Relaxed structures: InGaN2

In InGaN2, one In atom in 8 (site 2 of 4) was replaced by Zn or Ge. All runs used one cell of 32 atoms, in which the atoms and the lattice relaxed.

InGaN2 (Cm), relaxed in r2SCAN+D3(BJ):
{"group": "Cm", "cell": {"a": 22.405, "b": 3.338, "c": 5.862, "beta": 104.84}, "sites": [["Ga", "2a", 0.1267, 0.5, 0.9536], ["Ga", "2a", 0.2504, 0, 0.9161], ["Ga", "2a", 0.3756, 0, 0.7155], ["Ga", "2a", 0.4998, 0.5, 0.6702], ["In", "2a", 0.0021, 0.5, 0.1573], ["In", "2a", 0.1241, 0, 0.467], ["In", "2a", 0.2504, 0.5, 0.4158], ["In", "2a", 0.3758, 0.5, 0.2135], ["N", "2a", 0.0261, 0, 0.3837], ["N", "2a", 0.0347, 0.5, 0.8419], ["N", "2a", 0.1516, 0.5, 0.2951], ["N", "2a", 0.1591, 0, 0.8434], ["N", "2a", 0.2768, 0.5, 0.0903], ["N", "2a", 0.2846, 0, 0.6385], ["N", "2a", 0.4046, 0, 0.0505], ["N", "2a", 0.4074, 0.5, 0.5976]]}

Zn substituting for In (site 2 of 4) in InGaN2 (Cm), 1 in 8, relaxed in r2SCAN:
32
Lattice="0 -6.6365 0.0037 -1.5322 -3.3214 5.6527 -9.7159 1.6622 -5.5589" pbc="T T T"
N -7.934 -3.302 -4.201
N -7.923 -0.011 -4.201
In -7.624 -4.973 -2.955
In -7.575 -1.657 -2.914
N -5.517 -4.975 -2.564
N -5.485 -1.657 -2.502
N -8.828 -4.975 -1.142
N -8.853 -1.66 -1.149
In -5.508 -4.98 -0.431
Zn -5.493 -1.659 -0.433
Ga -8.367 -6.649 -0.116
Ga -8.36 -3.303 -0.117
N -3.503 -1.659 -0.067
N -3.403 -4.981 -0.029
N -6.475 -6.699 0.421
N -6.468 -3.256 0.42
In -0.278 -4.972 0.878
In -0.261 -1.666 0.873
In -3.153 -6.663 1.233
In -3.164 -3.293 1.228
N -1.113 -6.642 1.876
N -1.13 -3.314 1.873
Ga -6.262 -6.638 2.397
Ga -6.264 -3.322 2.395
N -4.376 -6.643 2.987
N -4.378 -3.317 2.987
Ga -1.028 -6.636 3.796
Ga -1.038 -3.323 3.791
Ga -3.921 -8.297 3.977
Ga -3.958 -4.98 3.986
N -1.967 -8.295 4.385
N -1.981 -4.981 4.382

Zn substituting for In (site 2 of 4) in InGaN2 (Cm), 1 in 8, relaxed in PBEsol:
32
Lattice="0 -6.6269 0.0035 -1.5285 -3.3164 5.6397 -9.711 1.6596 -5.5513" pbc="T T T"
N -7.931 -3.297 -4.194
N -7.92 -0.011 -4.194
In -7.617 -4.966 -2.95
In -7.567 -1.655 -2.909
N -5.515 -4.968 -2.56
N -5.482 -1.655 -2.492
Ga -10.735 -4.967 -1.761
N -8.846 -1.657 -1.153
N -8.822 -4.968 -1.145
In -5.505 -4.973 -0.431
Zn -5.491 -1.657 -0.434
Ga -8.357 -6.639 -0.122
Ga -8.349 -3.299 -0.124
N -3.51 -1.656 -0.07
N -3.404 -4.973 -0.03
N -6.467 -6.693 0.413
N -6.46 -3.247 0.412
In -0.276 -4.965 0.878
In -0.26 -1.664 0.873
In -3.149 -6.654 1.227
In -3.161 -3.287 1.222
N -1.115 -6.632 1.869
N -1.132 -3.309 1.867
Ga -6.257 -6.627 2.386
Ga -6.259 -3.318 2.385
N -4.372 -6.633 2.977
N -4.373 -3.312 2.977
Ga -1.034 -3.318 3.785
Ga -3.915 -8.285 3.965
Ga -3.952 -4.972 3.976
N -1.963 -8.283 4.377
N -1.978 -4.974 4.374

Zn substituting for In (site 2 of 4) in InGaN2 (Cm), 1 in 8, relaxed in r2SCAN+D3(BJ):
32
Lattice="0 -6.6142 0.0039 -1.529 -3.3104 5.6378 -9.6832 1.6568 -5.5407" pbc="T T T"
N -7.907 -3.291 -4.187
N -7.896 -0.011 -4.187
In -7.601 -4.956 -2.942
In -7.551 -1.652 -2.9
N -5.499 -4.958 -2.555
N -5.466 -1.652 -2.492
Ga -10.708 -4.957 -1.753
N -8.8 -4.958 -1.134
N -8.825 -1.654 -1.142
In -5.49 -4.964 -0.428
Zn -5.475 -1.654 -0.431
Ga -8.34 -6.627 -0.113
Ga -8.332 -3.292 -0.114
N -3.493 -1.653 -0.068
N -3.39 -4.964 -0.028
N -6.453 -6.677 0.422
N -6.446 -3.244 0.421
In -0.279 -4.955 0.873
In -0.261 -1.661 0.868
In -3.143 -6.641 1.232
In -3.155 -3.281 1.227
N -1.109 -6.62 1.872
N -1.127 -3.303 1.869
Ga -6.244 -6.616 2.392
Ga -6.245 -3.311 2.39
N -4.364 -6.621 2.98
N -4.365 -3.306 2.98
Ga -1.035 -3.312 3.782
Ga -3.909 -8.269 3.966
Ga -3.947 -4.963 3.976
N -1.962 -8.267 4.372
N -1.977 -4.964 4.369

Ge substituting for In (site 2 of 4) in InGaN2 (Cm), 1 in 8, relaxed in r2SCAN:
32
Lattice="-0.0005 -6.6756 0.0005 -1.4937 -3.3384 5.6413 -9.7437 1.6686 -5.6226" pbc="T T T"
In -9.966 -0.004 -4.743
N -7.922 -3.327 -4.268
N -7.9 -0.011 -4.263
In -7.632 -5.003 -3.025
In -7.627 -1.673 -2.999
N -5.526 -5.006 -2.605
N -5.521 -1.67 -2.425
N -8.82 -5.003 -1.204
N -8.875 -1.675 -1.224
In -5.479 -5.01 -0.475
Ge -5.51 -1.669 -0.478
Ga -8.386 -6.702 -0.225
Ga -8.372 -3.314 -0.224
N -3.658 -1.666 -0.081
N -3.392 -5.009 -0.029
N -6.408 -6.824 0.315
N -6.4 -3.193 0.315
In -0.258 -5.003 0.876
In -3.125 -6.691 1.228
In -3.138 -3.322 1.222
N -1.093 -6.685 1.864
N -1.112 -3.328 1.856
Ga -6.217 -6.709 2.376
Ga -6.218 -3.307 2.377
N -4.36 -6.678 2.982
N -4.36 -3.335 2.985
Ga -1.015 -6.674 3.789
Ga -1.039 -3.34 3.779
Ga -3.872 -8.343 3.97
Ga -3.942 -5.008 3.959
N -1.934 -8.341 4.369
N -1.989 -5.01 4.378

Ge substituting for In (site 2 of 4) in InGaN2 (Cm), 1 in 8, relaxed in PBEsol:
32
Lattice="-0.0005 -6.6671 0.0007 -1.4918 -3.3343 5.6318 -9.736 1.6667 -5.6143" pbc="T T T"
In -9.96 -0.003 -4.736
N -7.92 -3.324 -4.261
N -7.897 -0.012 -4.255
In -7.625 -4.997 -3.02
In -7.619 -1.672 -2.994
N -5.524 -5 -2.601
N -5.516 -1.668 -2.428
N -8.813 -4.998 -1.205
N -8.866 -1.673 -1.225
In -5.474 -5.004 -0.474
Ge -5.507 -1.667 -0.478
Ga -8.376 -6.693 -0.226
Ga -8.362 -3.311 -0.226
N -3.649 -1.664 -0.079
N -3.392 -5.003 -0.028
N -6.404 -6.81 0.317
N -6.396 -3.194 0.317
In -0.259 -4.996 0.876
In -3.123 -6.682 1.226
In -3.136 -3.318 1.22
N -1.095 -6.676 1.86
N -1.113 -3.323 1.852
Ga -6.213 -6.697 2.369
Ga -6.214 -3.306 2.37
N -4.354 -6.67 2.977
N -4.354 -3.33 2.979
Ga -1.011 -6.665 3.785
Ga -1.036 -3.336 3.775
Ga -3.867 -8.332 3.962
Ga -3.934 -5.001 3.953
N -1.931 -8.33 4.364
N -1.984 -5.003 4.372

Ge substituting for In (site 2 of 4) in InGaN2 (Cm), 1 in 8, relaxed in r2SCAN+D3(BJ):
32
Lattice="-0.0006 -6.6544 0.0006 -1.4901 -3.3278 5.6255 -9.7108 1.6632 -5.6046" pbc="T T T"
In -9.932 -0.004 -4.73
N -7.896 -3.317 -4.254
N -7.872 -0.012 -4.248
In -7.609 -4.987 -3.012
In -7.603 -1.669 -2.986
N -5.508 -4.99 -2.597
N -5.502 -1.665 -2.418
N -8.792 -4.988 -1.196
N -8.847 -1.67 -1.217
In -5.461 -4.995 -0.473
Ge -5.492 -1.663 -0.477
Ga -8.357 -6.681 -0.222
Ga -8.342 -3.304 -0.221
N -3.645 -1.661 -0.08
N -3.38 -4.993 -0.028
N -6.388 -6.802 0.316
N -6.379 -3.183 0.316
In -0.258 -4.987 0.871
In -3.114 -6.67 1.227
In -3.128 -3.311 1.22
N -1.088 -6.664 1.861
N -1.107 -3.317 1.852
Ga -6.2 -6.686 2.368
Ga -6.201 -3.298 2.369
N -4.347 -6.657 2.975
N -4.347 -3.325 2.977
Ga -1.011 -6.652 3.78
Ga -1.037 -3.33 3.769
Ga -3.931 -4.992 3.949
Ga -3.861 -8.316 3.957
N -1.929 -8.314 4.355
N -1.984 -4.994 4.364
